Relaxed structures: HfZr5Au2Ag

Biaxial strain was applied to HfZr5Au2Ag in the (001) plane. Positive strain is tensile. Indices refer to the conventional cell of the ordered crystal (Fmm2). The atoms and the rest of the lattice relaxed, so that the only stress is the imposed one.

HfZr5Au2Ag (Fmm2), +1.5% biaxial strain in the (001) plane, relaxed in r2SCAN (VASP):
{"group": "Fmm2", "cell": {"a": 4.7, "b": 14.071, "c": 11.55}, "sites": [["Ag", "4a", 0, 0, 0.3348], ["Au", "8c", 0, 0.1609, 0.8366], ["Hf", "4a", 0, 0, 0.9953], ["Zr", "4a", 0, 0, 0.6698], ["Zr", "8c", 0, 0.1667, 0.4915], ["Zr", "8c", 0, 0.1676, 0.172]]}

HfZr5Au2Ag (Fmm2), +1.5% biaxial strain in the (001) plane, relaxed in PBEsol (VASP):
{"group": "Fmm2", "cell": {"a": 4.65, "b": 13.93, "c": 11.42}, "sites": [["Ag", "4a", 0, 0, 0.6654], ["Au", "8c", 0, 0.1623, 0.1642], ["Hf", "4a", 0, 0, 0.0052], ["Zr", "4a", 0, 0, 0.3297], ["Zr", "8c", 0, 0.1667, 0.508], ["Zr", "8c", 0, 0.1674, 0.8277]]}

HfZr5Au2Ag (Fmm2), +3% biaxial strain in the (001) plane, relaxed in r2SCAN (VASP):
{"group": "Fmm2", "cell": {"a": 4.769, "b": 14.279, "c": 11.309}, "sites": [["Ag", "4a", 0, 0, 0.6651], ["Au", "8c", 0, 0.1602, 0.1633], ["Hf", "4a", 0, 0, 0.0049], ["Zr", "4a", 0, 0, 0.3302], ["Zr", "8c", 0, 0.1669, 0.5088], ["Zr", "8c", 0, 0.1676, 0.8277]]}

HfZr5Au2Ag (Fmm2), +3% biaxial strain in the (001) plane, relaxed in PBEsol (VASP):
{"group": "Fmm2", "cell": {"a": 4.719, "b": 14.136, "c": 11.168}, "sites": [["Ag", "4a", 0, 0, 0.6652], ["Au", "8c", 0, 0.1619, 0.164], ["Hf", "4a", 0, 0, 0.0054], ["Zr", "4a", 0, 0, 0.3296], ["Zr", "8c", 0, 0.1668, 0.5083], ["Zr", "8c", 0, 0.1674, 0.8275]]}

HfZr5Au2Ag (Fmm2), +4.5% biaxial strain in the (001) plane, relaxed in r2SCAN (VASP):
{"group": "Fmm2", "cell": {"a": 4.839, "b": 14.487, "c": 11.064}, "sites": [["Ag", "4a", 0, 0, 0.3352], ["Au", "8c", 0, 0.1595, 0.8365], ["Hf", "4a", 0, 0, 0.9951], ["Zr", "4a", 0, 0, 0.6697], ["Zr", "8c", 0, 0.1671, 0.491], ["Zr", "8c", 0, 0.1676, 0.1724]]}

HfZr5Au2Ag (Fmm2), +4.5% biaxial strain in the (001) plane, relaxed in PBEsol (VASP):
{"group": "Fmm2", "cell": {"a": 4.787, "b": 14.342, "c": 10.908}, "sites": [["Ag", "4a", 0, 0, 0.6651], ["Au", "8c", 0, 0.1611, 0.1642], ["Hf", "4a", 0, 0, 0.0054], ["Zr", "4a", 0, 0, 0.3298], ["Zr", "8c", 0, 0.1671, 0.5085], ["Zr", "8c", 0, 0.1675, 0.8273]]}

HfZr5Au2Ag (Fmm2), +4.5% biaxial strain in the (001) plane, other dimensions held, relaxed in r2SCAN (VASP):
{"group": "Fmm2", "cell": {"a": 4.839, "b": 14.487, "c": 11.788}, "sites": [["Ag", "4a", 0, 0, 0.3341], ["Au", "8c", 0, 0.156, 0.8398], ["Hf", "4a", 0, 0, 0.996], ["Zr", "4a", 0, 0, 0.6686], ["Zr", "8c", 0, 0.1669, 0.49], ["Zr", "8c", 0, 0.168, 0.1709]]}

HfZr5Au2Ag (Fmm2), +4.5% biaxial strain in the (001) plane, other dimensions held, relaxed in PBEsol (VASP):
{"group": "Fmm2", "cell": {"a": 4.787, "b": 14.342, "c": 11.673}, "sites": [["Ag", "4a", 0, 0, 0.6658], ["Au", "8c", 0, 0.1588, 0.1615], ["Hf", "4a", 0, 0, 0.0047], ["Zr", "4a", 0, 0, 0.3307], ["Zr", "8c", 0, 0.1669, 0.5094], ["Zr", "8c", 0, 0.168, 0.8285]]}
